Cr4TiCN4 (P3m1)

This crystal was modelled from W4MoCN4 (P3m1; itself made from WN by substitution) by replacing Mo by Ti, then replacing W by Cr.

Structure relaxed by PBE in the program Quantum ESPRESSO. Also run on that structure: r2SCAN (Quantum ESPRESSO). Relaxed separately: the machine-learned potential SevenNet-l3i5.

Computing times, on virtual CPUs of a shared server
Method | k-points | One run
PBE (Quantum ESPRESSO) | 13×13×2 | 11 min on 8 CPUs
r2SCAN (Quantum ESPRESSO) | 13×13×2 | 14 min on 16 CPUs
SevenNet-l3i5 | n/a | 1.6 s on 1 CPU
One run is the wall time to compute the 10-atom cell from scratch, at fixed geometry with those k-points, plus any analysis of its bands, orbitals and charges, which differs between methods.

The density of states is a broadened average over interpolated bands, and can be 20% or more from the value at the Fermi level itself. The formation energy's elemental references include diamond-cubic C. The spins were started parallel, and another order may lie lower.

data_Cr4TiCN4
_symmetry_space_group_name_H-M 'P3m1'
_symmetry_Int_Tables_number 156
_cell_length_a 2.726
_cell_length_b 2.726
_cell_length_c 13.2
_cell_angle_alpha 90
_cell_angle_beta 90
_cell_angle_gamma 120
loop_
_atom_site_label
_atom_site_fract_x
_atom_site_fract_y
_atom_site_fract_z
C1 0 0 0.0121
N1 0 0 0.2057
N2 0 0 0.4002
N3 0 0 0.5956
N4 0 0 0.787
Ti1 0.3333 0.6667 0.8987
Cr1 0.3333 0.6667 0.1065
Cr2 0.3333 0.6667 0.3027
Cr3 0.3333 0.6667 0.4979
Cr4 0.3333 0.6667 0.6935

Property | PBE | SevenNet-l3i5 | r2SCAN
Formation energy (eV/atom) | −0.535 | −0.581 | n/a
Spin moment per atom (μB) | 0.11 | n/a | 0.29
Volume per atom (Å³) | 8.50 | 8.60 | n/a
Bulk modulus (GPa) | n/a | 340 | n/a
Density of states at E_F (states/eV per atom) | 0.62 | n/a | 0.43

It has no band gap in PBE, and the states at the Fermi level are mainly Cr d. In VASP, PBE gives a density of states at E_F of 0.68 states/eV per atom.

At 0 K, SevenNet-l3i5 finds no imaginary vibration in a supercell of 40 atoms.